Monoclinic Li2TiCrS4 from first principles

Li2TiCrS4 was derived from Na2TiCrSe4 (P2/m) by replacing Se by S, then replacing Na by Li.

The geometry is from r2SCAN (our DFT code, 500 eV cutoff) under symmetry constraints. Values from PBEsol (our DFT code) and the machine-learned potential MACE-MPA-0 follow a separate relaxation.

Computing times, on virtual CPUs of a shared AMD EPYC server
Method | k-points | One run
r2SCAN (our DFT code) | 6×10×5 | 2.1 min on 1 CPU
PBEsol (our DFT code) | 6×10×5 | 76 s on 1 CPU
SCAN (VASP) | 6×10×5 | not given
HSE06 (our DFT code) | 5×8×4 | 1.8 min on 4 CPUs
HSE06 (VASP) | 4×6×3 | not given
MACE-MPA-0 | n/a | under 1 s on 1 CPU
PBEsol+DMFT (w2dynamics) | 10×6×6 | not given
One run is the wall time to compute the 8-atom cell from scratch, at fixed geometry with those k-points, plus any analysis of its bands, orbitals and charges, which differs between methods. DMFT's k-points and times are for primitive cells, which can have fewer atoms, and one run covers its bands and all the iterations of its loop.

r2SCAN tends to overstate a metal's moments. The formation energy's elemental references include the S8 molecule. Bulk Li2TiCrS4 was computed with parallel spins. At its relaxed geometry under PBEsol, one antiparallel start ends within 15 meV per magnetic atom, so the true order is left open. That test may not hold for r2SCAN, which finds much larger moments.

The crystal is monoclinic (P2/m). Its primitive cell in POSCAR format:
Li2TiCrS4
1.0
6.1563 0 -0.0051
0 3.5251 0
-2.0258 0 5.991
Li Ti Cr S
2 1 1 4
Direct
0 0 0
0.5 0.5 0
0.5 0 0.5
0 0.5 0.5
0.2386 0 0.7268
0.7614 0 0.2732
0.2509 0.5 0.269
0.7491 0.5 0.731

Property | Method and value
Formation energy (eV/atom) | r2SCAN gives −1.455, PBEsol gives −1.245, MACE-MPA-0 gives −1.182
Spin moment per atom (μB) | r2SCAN gives 0.50, PBEsol gives 0.26
Volume per atom (Å³) | r2SCAN gives 16.25, PBEsol gives 15.14, MACE-MPA-0 gives 16.24
Bulk modulus (GPa) | PBEsol gives 66, MACE-MPA-0 gives 55

It has no band gap in r2SCAN, and the states at the Fermi level are mainly Ti d. Dynamical mean-field theory (PBEsol+DMFT in w2dynamics; U = 4.5 eV and J = 0.7 eV on Cr d; U = 3.7 eV and J = 0.57 eV on Ti d; a static U of 3 eV on S p) describes the paramagnet at 600 K. Such results depend on U and J, and some true Mott insulators stay metals. The paramagnet is a bad metal, in which d electrons of Cr scatter too strongly to form quasiparticles, so it has no mass enhancement. It has unscreened d moments of up to 3.3 μB.

At 0 K, r2SCAN finds no imaginary vibration at the zone centre, though the hybrid HSE06 in our DFT code finds it unstable, with imaginary vibration at the zone centre (down to 218i cm⁻¹).